Monoclinic InGa2BAs4 from first principles

The starting structure is that of GaAs (F-43m), with 1/4 of the Ga replaced by B and 1/4 of the Ga replaced by In in one ordered arrangement.

Method
VASP relaxed the cell in HSE06, with PBE PAW potentials (B, Ga_d, As, In_d), a 520 eV cutoff, Gaussian smearing of 0.02 eV, 25% exact exchange screened at 0.2 1/Å, Pulay mixing, and energies, forces and stresses corrected to twice the k-points along each axis by r2SCAN's change. A copy was also relaxed with r2SCAN (VASP) and the machine-learned potential MACE-MPA-0.

Computing times, on virtual CPUs of a shared Intel Xeon server
Method | k-points | One run
HSE06 (VASP) | 3×3×2 | 7 min on 12 CPUs
r2SCAN (VASP) | 7×7×4 | 6.2 min on 2 CPUs
mBEEF (VASP) | 7×7×4 | 8.4 min on 2 CPUs
HSE03 (VASP) | 4×4×2 | 5.4 min on 16 CPUs
MACE-MPA-0 | n/a | under 1 s on 1 CPU
One run is the wall time to compute the 8-atom cell from scratch, at fixed geometry with those k-points, plus any analysis of its bands, orbitals and charges, which differs between methods. Semilocal runs correct the energies, forces and stresses of HSE06 (VASP) for a coarse k-mesh, and a single run's time leaves them out.

The HSE06 k-mesh is coarse, which can put its gap about 0.1 eV off.

Properties
Property | HSE06 | r2SCAN | MACE-MPA-0
Band gap (eV) | 0.66 | 0.19 | n/a
Formation energy (eV/atom) | −0.184 | −0.185 | −0.066
Volume per atom (Å³) | 21.59 | 21.66 | 22.65
Bulk modulus (GPa) | n/a | n/a | 64

In HSE06 the valence edge is mainly As p; the conduction edge is mainly As s, Ga s and B s.

Stability
At 0 K, PBEsol in the program GPAW finds no imaginary vibration at the zone centre.

Structure
Monoclinic, Cm (No. 8), with a = 13.092 Å, b = 3.909 Å, c = 6.844 Å, β = 99.4°
B 2a (0.2508, 0, 0.750)
Ga 2a (0.9971, 0, 0.985), 2a (0.7464, 0, 0.248)
As 2a (0.3001, 0, 0.467), 2a (0.5577, 0, 0.172), 2a (0.8058, 0, 0.907), 2a (0.0904, 0, 0.710)
In 2a (0.5016, 0, 0.511)